Crystal record: Y4O3S3 (C2)

Y4O3S3 was built from In4O3S3 (C2; itself made from Fe2O3 by substitution) by replacing In by Y.

VASP relaxed the cell in PBE, with PBE PAW potentials (O, S, Y_sv), a 520 eV cutoff, Gaussian smearing of 0.02 eV. That geometry also served for the hybrid PBE0@PBE (GPAW). A copy was also relaxed with the machine-learned potential MACE-MPA-0+D3(BJ).

Computing times, on virtual CPUs of a shared server
Method | k-points | One run
PBE (VASP) | 5×5×5 | not given
r2SCAN (VASP) | 5×5×5 | not given
PBE0@PBE (GPAW) | 3×3×3 | 5.1 min on 6 CPUs
MACE-MPA-0+D3(BJ) | n/a | under 1 s on 1 CPU
One run is the wall time to compute the 10-atom cell from scratch, at fixed geometry with those k-points, plus any analysis of its bands, orbitals and charges, which differs between methods.

A machine-learned potential finds that this structure, once disturbed, distorts and gains at least 8 meV per atom. The PBE0@PBE k-mesh misses a band edge, which was reached by a step of 0.15 eV along the PBE bands. The formation energy's elemental references include the S8 molecule. In PBE, the conduction edge lies off the points of symmetry and was only roughly located, which at times puts the electron mass 10% or more off.

The crystal is monoclinic, C2 (No. 5), with a = 11.192 Å, b = 6.359 Å, c = 7.228 Å, β = 125.5°. Its sites are O 4c (0.3473, 0.402, 0.054), 2b (0, 0.573, 1/2); S 2a (0, 0.447, 0), 4c (0.1531, 0.127, 0.486); Y 4c (0.0619, 0.737, 0.316), 4c (0.1393, 0.224, 0.836). Y has 2 O at 2.10 to 2.27 and 3 S at 2.69 to 2.82 Å.

Property | Method and value
Band gap (eV) | PBE gives 2.96, PBE0@PBE gives 4.90
Formation energy (eV/atom) | PBE gives −2.704, MACE-MPA-0+D3(BJ) gives −2.840
Volume per atom (Å³) | PBE gives 20.93, MACE-MPA-0+D3(BJ) gives 20.09
Harmonic-mean electron mass (m_e) | PBE gives 1.782

In PBE the gap is direct; the valence edge is mainly S p; the conduction edge is mainly Y d.

At 0 K, MACE-MPA-0+D3(BJ) finds it unstable, with imaginary vibration at the zone centre (down to 39i cm⁻¹).